Relaxed structures: TaNb3As2Bi2

A uniaxial stress strained TaNb3As2Bi2 along [001]. Positive strain is tensile. Indices refer to the conventional cell of the ordered crystal (Pmm2). The atoms and the rest of the lattice relaxed, so that the only stress is the imposed one.

TaNb3As2Bi2 (Pmm2), +1.5% uniaxial strain along [001], relaxed in PBEsol (GPAW):
{"group": "Pmm2", "cell": {"a": 3.56, "b": 3.582, "c": 12.48}, "sites": [["As", "1c", 0.5, 0, 0.1789], ["As", "1d", 0.5, 0.5, 0.4067], ["Bi", "1a", 0, 0, 0.9259], ["Bi", "1b", 0, 0.5, 0.6534], ["Nb", "1a", 0, 0, 0.4746], ["Nb", "1b", 0, 0.5, 0.2511], ["Nb", "1c", 0.5, 0, 0.7502], ["Ta", "1d", 0.5, 0.5, 0.0287]]}

TaNb3As2Bi2 (Pmm2), +3% uniaxial strain along [001], relaxed in PBEsol (GPAW):
{"group": "Pmm2", "cell": {"a": 3.546, "b": 3.564, "c": 12.664}, "sites": [["As", "1c", 0.5, 0, 0.1789], ["As", "1d", 0.5, 0.5, 0.4057], ["Bi", "1a", 0, 0, 0.9257], ["Bi", "1b", 0, 0.5, 0.6524], ["Nb", "1a", 0, 0, 0.4743], ["Nb", "1b", 0, 0.5, 0.2514], ["Nb", "1c", 0.5, 0, 0.7508], ["Ta", "1d", 0.5, 0.5, 0.0302]]}

TaNb3As2Bi2 (Pmm2), +4.5% uniaxial strain along [001], relaxed in PBEsol (GPAW):
{"group": "Pmm2", "cell": {"a": 3.519, "b": 3.559, "c": 12.849}, "sites": [["As", "1c", 0.5, 0, 0.1789], ["As", "1d", 0.5, 0.5, 0.4049], ["Bi", "1a", 0, 0, 0.9256], ["Bi", "1b", 0, 0.5, 0.6513], ["Nb", "1a", 0, 0, 0.4742], ["Nb", "1b", 0, 0.5, 0.2514], ["Nb", "1c", 0.5, 0, 0.7512], ["Ta", "1d", 0.5, 0.5, 0.032]]}

TaNb3As2Bi2 (Pmm2), +4.5% uniaxial strain along [001], other dimensions held, relaxed in PBEsol (GPAW):
{"group": "Pmm2", "cell": {"a": 3.581, "b": 3.593, "c": 12.849}, "sites": [["As", "1c", 0.5, 0, 0.1787], ["As", "1d", 0.5, 0.5, 0.4049], ["Bi", "1a", 0, 0, 0.9263], ["Bi", "1b", 0, 0.5, 0.6523], ["Nb", "1a", 0, 0, 0.4736], ["Nb", "1b", 0, 0.5, 0.2515], ["Nb", "1c", 0.5, 0, 0.751], ["Ta", "1d", 0.5, 0.5, 0.0312]]}
